Tetragonal Hf3Zr3Rh4Cu2 from first principles

Hf3Zr3Rh4Cu2 was derived from Hf3Co2Cu (P4/mmm) by replacing Co by Rh, then replacing 50% of the Hf by Zr in an ordered pattern.

r2SCAN: meta-GGA DFT (our DFT code), gave the structure
HSE06: hybrid DFT (our DFT code), relaxed for itself
PBEsol: plane-wave DFT (our DFT code), relaxed for itself

Computing times, on virtual CPUs of a shared AMD EPYC server
Method | k-points | One run
r2SCAN (our DFT code) | 7×7×7 | 1.7 min on 1 CPU
PBEsol (our DFT code) | 7×7×7 | 63 s on 1 CPU
r2SCAN+rVV10 (our DFT code) | 7×7×7 | 80 s on 1 CPU
OFR2 (VASP) | 7×7×7 | not given
HSE06 (our DFT code) | 7×7×7 | 78 s on 16 CPUs
One run is the wall time to compute the 12-atom cell from scratch, at fixed geometry with those k-points, plus any analysis of its bands, orbitals and charges, which differs between methods.

HSE06 tends to make a metal's bands too wide and its moments too large, so a GGA is often nearer to measurement. The density of states is a broadened average over interpolated bands, and can be 20% or more from the value at the Fermi level itself.

The crystal is tetragonal (I4/mmm). Its primitive cell in extended XYZ format, in Å:
12
Lattice="-3.2832 3.2832 0 -3.2832 -3.2832 0 3.2832 0 9.6187" pbc="T T T"
Rh -1.642 -1.642 1.6
Rh -1.642 1.642 1.6
Rh -1.642 -1.642 8.019
Rh -1.642 1.642 8.019
Cu -1.642 -1.642 4.809
Cu -1.642 1.642 4.809
Zr 0 0 0
Zr -3.283 0 3.231
Zr 0 0 6.388
Hf -3.283 0 0
Hf 0 0 3.199
Hf -3.283 0 6.419

Property | r2SCAN | HSE06 | PBEsol
Formation energy (eV/atom) | −0.615 | −0.681 | −0.580
Volume per atom (Å³) | 17.28 | 17.31 | 16.90
Bulk modulus (GPa) | n/a | n/a | 168
Density of states within 0.4 eV of E_F (states/eV per atom) | 0.76 | 0.58 | 0.80
Shear modulus (GPa) | n/a | n/a | 46
Debye temperature from elasticity (K) | n/a | n/a | 266

It has no band gap in r2SCAN, and the states at the Fermi level are mainly Zr d, Hf d and Rh d. It has none in HSE06 either. The machine-learned potential PET-MAD-S 1.6 disagrees on the shear modulus, giving 26 GPa.

At 0 K, r2SCAN finds no imaginary vibration at the zone centre, though the machine-learned potential PET-MAD-S 1.6 finds it unstable, with imaginary vibration in a supercell of 48 atoms (down to 29i cm⁻¹).